Relaxed structures: SnSi3

Films of SnSi3 with (001) faces were cut to different thicknesses. Hydrogen caps every broken bond. Indices refer to the conventional cell of the ordered crystal (Cmcm). On the cubic axes of the simpler crystal in which Si and Sn aren't told apart, (001) is of the type {110}. The in-plane lattice was held at the bulk's, and all atoms relaxed.

The (001) surface of SnSi3 (Cmcm), 4.0 Å film, hydrogen-capped, relaxed in r2SCAN (VASP):
16
Lattice="7.0215 -0.0027 0 -2.3527 6.6156 0 0 0 17.7671" pbc="T T F"
H 4.853 1.528 6.447
H -0.045 4.986 6.626
H 0.941 1.753 6.737
H 3.332 5.14 6.737
Si 1.656 1.194 7.922
Sn 4.088 2.068 7.889
Si 4.098 4.653 7.922
Si -0.733 5.472 7.857
Si 0.571 1.96 9.845
Si 3.013 5.419 9.845
Si 5.402 1.141 9.91
Sn 0.581 4.545 9.878
H 1.337 1.473 11.03
H 3.728 4.86 11.03
H 4.713 1.627 11.141
H -0.185 5.085 11.32

The (001) surface of SnSi3 (Cmcm), 4.0 Å film, hydrogen-capped, relaxed in PBEsol (VASP):
16
Lattice="7.0056 -0.0024 0 -2.3471 6.6008 0 0 0 17.7671" pbc="T T F"
H 4.857 1.515 6.452
H -0.031 4.966 6.612
H 0.931 1.761 6.726
H 3.311 5.131 6.726
Si 1.655 1.194 7.921
Sn 4.082 2.062 7.893
Si 4.087 4.639 7.921
Si -0.728 5.457 7.854
Si 0.572 1.959 9.846
Si 3.004 5.404 9.846
Si 5.386 1.141 9.913
Sn 0.577 4.537 9.874
H 1.348 1.467 11.041
H 3.727 4.837 11.041
H 4.69 1.633 11.155
H -0.198 5.084 11.315

The (001) surface of SnSi3 (Cmcm), 6.0 Å film, hydrogen-capped, relaxed in r2SCAN (VASP):
20
Lattice="7.0215 -0.0027 0 -2.3527 6.6156 0 0 0 19.7792" pbc="T T F"
H 4.863 1.521 6.382
H -0.025 4.972 6.588
H 0.953 1.723 6.784
H 3.364 5.138 6.784
Si -0.681 5.435 7.845
Si 1.699 1.159 7.948
Sn 4.13 2.039 7.85
Si 4.145 4.624 7.948
Si 5.431 1.12 9.89
Si 0.622 1.912 9.89
Sn 0.621 4.516 9.89
Si 3.075 5.387 9.89
Si 1.699 1.159 11.831
Si 4.145 4.624 11.831
Sn 4.13 2.039 11.929
Si -0.681 5.435 11.934
H 0.953 1.723 12.995
H 3.364 5.138 12.995
H -0.025 4.972 13.191
H 4.863 1.521 13.397

The (001) surface of SnSi3 (Cmcm), 6.0 Å film, hydrogen-capped, relaxed in PBEsol (VASP):
20
Lattice="7.0056 -0.0024 0 -2.3471 6.6008 0 0 0 19.7792" pbc="T T F"
H 4.863 1.51 6.385
H -0.009 4.95 6.581
H 0.94 1.73 6.774
H 3.343 5.133 6.774
Si -0.677 5.421 7.848
Si 1.697 1.16 7.948
Sn 4.122 2.034 7.853
Si 4.134 4.611 7.948
Si 5.415 1.121 9.89
Si 0.621 1.911 9.89
Sn 0.617 4.508 9.89
Si 3.065 5.374 9.89
Si 1.697 1.16 11.831
Si 4.134 4.611 11.831
Sn 4.122 2.034 11.926
Si -0.677 5.421 11.932
H 0.94 1.73 13.005
H 3.343 5.133 13.005
H -0.009 4.95 13.198
H 4.863 1.51 13.394

The (001) surface of SnSi3 (Cmcm), 8.0 Å film, hydrogen-capped, relaxed in r2SCAN (VASP):
24
Lattice="7.0215 -0.0027 0 -2.3527 6.6156 0 0 0 21.7914" pbc="T T F"
H 4.784 1.577 6.342
H -0.104 5.028 6.551
H 0.888 1.776 6.822
H 3.292 5.182 6.822
Sn 4.08 2.074 7.831
Si -0.737 5.475 7.826
Si 1.65 1.196 7.969
Si 4.094 4.658 7.969
Si 5.38 1.156 9.867
Si 0.573 1.946 9.918
Sn 0.572 4.55 9.86
Si 3.027 5.422 9.918
Si 1.642 1.191 11.874
Sn 4.096 2.062 11.931
Si 4.096 4.667 11.874
Si -0.712 5.457 11.924
Si 0.575 1.955 13.822
Si 3.019 5.417 13.822
Si 5.406 1.138 13.965
Sn 0.589 4.539 13.96
H 1.377 1.431 14.969
H 3.781 4.837 14.969
H 4.773 1.585 15.24
H -0.116 5.036 15.449

The (001) surface of SnSi3 (Cmcm), 8.0 Å film, hydrogen-capped, relaxed in PBEsol (VASP):
24
Lattice="7.0056 -0.0024 0 -2.3471 6.6008 0 0 0 21.7914" pbc="T T F"
H 4.787 1.564 6.348
H -0.088 5.006 6.544
H 0.877 1.782 6.815
H 3.272 5.176 6.815
Sn 4.073 2.068 7.837
Si -0.731 5.46 7.83
Si 1.649 1.196 7.971
Si 4.084 4.644 7.971
Si 5.366 1.155 9.87
Si 0.573 1.944 9.919
Sn 0.571 4.541 9.862
Si 3.018 5.408 9.919
Si 1.64 1.191 11.872
Sn 4.088 2.058 11.93
Si 4.086 4.654 11.872
Si -0.707 5.443 11.921
Si 0.575 1.954 13.82
Si 3.01 5.403 13.82
Si 5.39 1.139 13.962
Sn 0.585 4.531 13.955
H 1.386 1.423 14.977
H 3.782 4.816 14.977
H 4.746 1.593 15.247
H -0.128 5.034 15.444
